Relaxed structures: Ca2Pt4Zn3Ga

One point defect at a time was put into Ca2Pt4Zn3Ga: Ca vacancy; Pt vacancy (site 2 of 3); Ca interstitial. The perfect cell has 30 atoms. Its lattice was held, and the atoms relaxed.

A neutral Ca vacancy in Ca2Pt4Zn3Ga (P-4m2), 30-atom cell, relaxed in r2SCAN:
29
Lattice="4.1582 4.1582 0 4.1582 -8.3163 0 0 0 -10.6558" pbc="T T T"
Pt 2.079 -2.079 -10.605
Pt 4.158 0 -10.604
Zn 2.159 -4.237 -9.215
Zn 6.237 -4.158 -9.19
Zn 1.999 0.079 -9.215
Ca 4.155 -2.072 -8.13
Ca 4.161 2.072 -8.13
Pt 6.237 -4.158 -6.729
Pt 2.131 -0.055 -6.747
Pt 6.186 0.055 -6.747
Ga 4.175 -8.283 -5.382
Zn 6.204 -6.259 -5.381
Ga 4.141 -4.191 -5.382
Zn 6.271 -2.057 -5.381
Zn 2.079 -2.079 -5.266
Ga 4.158 0 -5.284
Pt 4.158 -6.237 -3.912
Pt 4.197 -2.11 -3.906
Pt 4.119 2.11 -3.906
Ca 2.083 -4.159 -2.509
Ca 6.237 -4.158 -2.549
Ca 2.075 0.001 -2.509
Zn 4.158 -6.237 -1.44
Zn 4.15 -2.069 -1.417
Zn 4.167 2.069 -1.417
Pt 6.234 -6.211 -0.031
Pt 4.184 -4.161 -0.03
Pt 8.29 -4.155 -0.03
Pt 6.241 -2.105 -0.031

A neutral Ca vacancy in Ca2Pt4Zn3Ga (P-4m2), 30-atom cell, relaxed in PBEsol:
29
Lattice="4.1093 4.1093 0 4.1093 -8.2186 0 0 0 -10.7242" pbc="T T T"
Pt 2.055 -2.055 -10.663
Pt 4.109 0 -10.663
Zn 2.141 -4.196 -9.256
Zn 1.969 0.086 -9.256
Zn 6.164 -4.109 -9.244
Ca 4.103 -2.046 -8.187
Ca 4.116 2.046 -8.187
Pt 6.164 -4.109 -6.795
Pt 2.113 -0.056 -6.803
Pt 6.106 0.056 -6.803
Ga 4.127 -8.186 -5.421
Zn 6.137 -6.183 -5.415
Ga 4.092 -4.142 -5.421
Zn 6.191 -2.036 -5.415
Zn 2.055 -2.055 -5.296
Ga 4.109 0 -5.307
Pt 4.109 -6.164 -3.929
Pt 4.148 -2.091 -3.912
Pt 4.07 2.091 -3.912
Ca 6.164 -4.109 -2.561
Ca 2.06 -4.113 -2.523
Ca 2.05 0.004 -2.523
Zn 4.109 -6.164 -1.469
Zn 4.094 -2.038 -1.437
Zn 4.125 2.038 -1.437
Pt 6.161 -6.14 -0.037
Pt 4.132 -4.112 -0.035
Pt 8.196 -4.106 -0.035
Pt 6.167 -2.078 -0.037

A neutral Pt vacancy (site 2 of 3) in Ca2Pt4Zn3Ga (P-4m2), 30-atom cell, relaxed in r2SCAN:
{"group": "C222", "cell": {"a": 5.881, "b": 17.642, "c": 10.656}, "sites": [["Ca", "4k", 0.25, 0.25, 0.2411], ["Ca", "8l", 0.234, 0.4151, 0.7598], ["Ga", "2c", 0, 0.5, 0.5], ["Ga", "4h", 0, 0.1642, 0.5], ["Pt", "2b", 0, 0.5, 0], ["Pt", "4g", 0, 0.1718, 0], ["Pt", "4g", 0, 0.3369, 0], ["Pt", "4k", 0.25, 0.25, 0.6298], ["Pt", "8l", 0.2444, 0.0809, 0.3584], ["Zn", "2d", 0, 0, 0.5], ["Zn", "4h", 0, 0.3379, 0.5], ["Zn", "4k", 0.25, 0.25, 0.8626], ["Zn", "8l", 0.2249, 0.079, 0.122]]}

A neutral Pt vacancy (site 2 of 3) in Ca2Pt4Zn3Ga (P-4m2), 30-atom cell, relaxed in PBEsol:
{"group": "C222", "cell": {"a": 5.811, "b": 17.434, "c": 10.724}, "sites": [["Ca", "4k", 0.25, 0.25, 0.2406], ["Ca", "8l", 0.2315, 0.4149, 0.7594], ["Ga", "2c", 0, 0.5, 0.5], ["Ga", "4h", 0, 0.1641, 0.5], ["Pt", "2b", 0, 0.5, 0], ["Pt", "4g", 0, 0.1726, 0], ["Pt", "4g", 0, 0.3374, 0], ["Pt", "4k", 0.25, 0.25, 0.6308], ["Pt", "8l", 0.2435, 0.0807, 0.3566], ["Zn", "2d", 0, 0, 0.5], ["Zn", "4h", 0, 0.3383, 0.5], ["Zn", "4k", 0.25, 0.25, 0.8609], ["Zn", "8l", 0.2208, 0.078, 0.1224]]}

A neutral Ca interstitial in Ca2Pt4Zn3Ga (P-4m2), 30-atom cell, relaxed in r2SCAN:
31
Lattice="4.1582 4.1582 0 4.1582 -8.3163 0 0 0 -10.6558" pbc="T T T"
Pt 4.244 -0.078 -10.652
Pt 4.19 -8.212 -10.562
Pt 6.104 -6.276 -10.598
Pt 4.054 -4.204 -10.589
Pt 6.266 -2.001 -10.518
Zn 6.163 -4.135 -9.179
Zn 2.2 -0.01 -9.2
Zn 2.09 -4.082 -9.039
Ca 4.204 2.241 -8.605
Ca 4.196 -1.978 -8.262
Ca 4.274 -6.314 -8.016
Pt 6.168 -4.107 -6.691
Pt 2.122 -0.28 -6.736
Pt 5.561 0.509 -6.706
Zn 3.096 1.858 -6.157
Ga 3.734 -3.822 -5.949
Zn 6.098 -1.75 -5.748
Ga 4.234 4.004 -5.384
Zn 2.069 -2.023 -4.872
Ga 3.96 -0.218 -4.895
Ca 5.383 -5.516 -4.335
Pt 4.392 -2.484 -3.878
Pt 7.287 -2.781 -3.82
Pt 3.978 2.005 -3.701
Ca 6.209 -0.014 -2.567
Ca 2.032 -0.102 -2.332
Ca 6.263 -4.173 -1.783
Zn 4.077 -6.224 -1.563
Zn 4.225 -2.153 -1.434
Zn 4.116 2.062 -1.247
Pt 2.15 -2.113 -0.014

A neutral Ca interstitial in Ca2Pt4Zn3Ga (P-4m2), 30-atom cell, relaxed in PBEsol:
31
Lattice="4.1093 4.1093 0 4.1093 -8.2186 0 0 0 -10.7242" pbc="T T T"
Pt 6.045 -6.221 -10.663
Pt 4.005 -4.167 -10.664
Pt 4.198 -0.057 -10.715
Pt 4.146 -8.133 -10.626
Pt 6.201 -1.983 -10.59
Zn 6.095 -4.103 -9.227
Zn 2.184 -0.017 -9.222
Zn 2.083 -4.015 -9.068
Ca 4.141 2.223 -8.632
Ca 4.217 -1.964 -8.377
Ca 4.213 -6.227 -8.093
Pt 2.229 -0.429 -6.785
Pt 6.105 -4.034 -6.728
Pt 5.455 0.548 -6.738
Zn 2.95 1.808 -6.199
Ga 3.691 -3.667 -6.044
Zn 6.058 -1.681 -5.751
Ga 0.14 -0.174 -5.551
Ga 3.934 -0.168 -4.853
Zn 2.039 -2.033 -4.803
Ca 5.204 -5.408 -4.373
Pt 7.199 -2.906 -3.885
Pt 4.378 -2.455 -3.875
Pt 3.854 2.097 -3.74
Ca 6.13 -0.021 -2.54
Ca 2.01 -0.077 -2.348
Ca 6.165 -4.148 -1.779
Zn 4.02 -6.186 -1.611
Zn 4.167 -2.117 -1.439
Zn 4.073 2.044 -1.293
Pt 2.113 -2.077 -0.009
